Relaxed structures: RbAu3S2

A uniaxial stress strained RbAu3S2 along [010]. Positive strain is tensile. Indices refer to the conventional cell of the ordered crystal (C2/m). The atoms and the rest of the lattice relaxed, so that the only stress is the imposed one.

RbAu3S2 (C2/m), -0.75% uniaxial strain along [010], relaxed in r2SCAN (VASP):
{"group": "C2/m", "cell": {"a": 19.94, "b": 4.393, "c": 8.374, "beta": 113.89}, "sites": [["Au", "4i", 0.0516, 0, 0.689], ["Au", "4i", 0.1429, 0.5, 0.005], ["Au", "4i", 0.2214, 0.5, 0.7681], ["Rb", "4i", 0.1223, 0, 0.3309], ["S", "4i", 0.0362, 0.5, 0.7547], ["S", "4i", 0.2473, 0.5, 0.2636]]}

RbAu3S2 (C2/m), -0.75% uniaxial strain along [010], relaxed in PBE (VASP):
{"group": "C2/m", "cell": {"a": 20.664, "b": 4.422, "c": 8.528, "beta": 114.22}, "sites": [["Au", "4i", 0.0471, 0, 0.6891], ["Au", "4i", 0.1431, 0.5, 0.0026], ["Au", "4i", 0.2248, 0.5, 0.7758], ["Rb", "4i", 0.1246, 0, 0.335], ["S", "4i", 0.0367, 0.5, 0.761], ["S", "4i", 0.2457, 0.5, 0.2578]]}

RbAu3S2 (C2/m), -1.5% uniaxial strain along [010], relaxed in r2SCAN (VASP):
{"group": "C2/m", "cell": {"a": 19.91, "b": 4.36, "c": 8.411, "beta": 114.01}, "sites": [["Au", "4i", 0.0517, 0, 0.6882], ["Au", "4i", 0.1427, 0.5, 0.0052], ["Au", "4i", 0.2203, 0.5, 0.7676], ["Rb", "4i", 0.1225, 0, 0.3313], ["S", "4i", 0.0358, 0.5, 0.7551], ["S", "4i", 0.2473, 0.5, 0.2636]]}

RbAu3S2 (C2/m), -1.5% uniaxial strain along [010], relaxed in PBE (VASP):
{"group": "C2/m", "cell": {"a": 20.637, "b": 4.389, "c": 8.555, "beta": 114.27}, "sites": [["Au", "4i", 0.0472, 0, 0.6885], ["Au", "4i", 0.1429, 0.5, 0.003], ["Au", "4i", 0.2239, 0.5, 0.7752], ["Rb", "4i", 0.1247, 0, 0.3352], ["S", "4i", 0.0364, 0.5, 0.7616], ["S", "4i", 0.2456, 0.5, 0.2581]]}

RbAu3S2 (C2/m), -2.25% uniaxial strain along [010], relaxed in r2SCAN (VASP):
{"group": "C2/m", "cell": {"a": 19.861, "b": 4.327, "c": 8.465, "beta": 114.33}, "sites": [["Au", "4i", 0.0521, 0, 0.6873], ["Au", "4i", 0.1427, 0.5, 0.0055], ["Au", "4i", 0.2186, 0.5, 0.7662], ["Rb", "4i", 0.1226, 0, 0.3302], ["S", "4i", 0.0353, 0.5, 0.7551], ["S", "4i", 0.2476, 0.5, 0.2642]]}

RbAu3S2 (C2/m), -2.25% uniaxial strain along [010], relaxed in PBE (VASP):
{"group": "C2/m", "cell": {"a": 20.598, "b": 4.355, "c": 8.588, "beta": 114.33}, "sites": [["Au", "4i", 0.0474, 0, 0.6877], ["Au", "4i", 0.1428, 0.5, 0.0034], ["Au", "4i", 0.2229, 0.5, 0.7746], ["Rb", "4i", 0.1248, 0, 0.3357], ["S", "4i", 0.0361, 0.5, 0.7621], ["S", "4i", 0.2456, 0.5, 0.2583]]}

RbAu3S2 (C2/m), -2.25% uniaxial strain along [010], other dimensions held, relaxed in r2SCAN (VASP):
{"group": "C2/m", "cell": {"a": 19.951, "b": 4.327, "c": 8.354, "beta": 113.95}, "sites": [["Au", "4i", 0.052, 0, 0.6884], ["Au", "4i", 0.1429, 0.5, 0.007], ["Au", "4i", 0.2192, 0.5, 0.7663], ["Rb", "4i", 0.1221, 0, 0.3304], ["S", "4i", 0.0356, 0.5, 0.7572], ["S", "4i", 0.2477, 0.5, 0.2657]]}

RbAu3S2 (C2/m), -2.25% uniaxial strain along [010], other dimensions held, relaxed in PBE (VASP):
{"group": "C2/m", "cell": {"a": 20.667, "b": 4.355, "c": 8.512, "beta": 114.31}, "sites": [["Au", "4i", 0.0473, 0, 0.6886], ["Au", "4i", 0.1432, 0.5, 0.0048], ["Au", "4i", 0.2227, 0.5, 0.7739], ["Rb", "4i", 0.1243, 0, 0.3346], ["S", "4i", 0.0362, 0.5, 0.7638], ["S", "4i", 0.2462, 0.5, 0.2602]]}
